Relaxed structures: Ni3Pt

In Ni3Pt, every Ni atom was replaced by Fe or Ir. Each began in the structure of Ni3Pt, and the atoms and the lattice relaxed within its symmetry.

Ir3Pt (Pm-3m), held on the lattice of Ni3Pt, relaxed in PBEsol:
{"group": "Pm-3m", "cell": {"a": 3.601}, "sites": [["Ir", "3d", 0, 0, 0.5], ["Pt", "1b", 0.5, 0.5, 0.5]]}
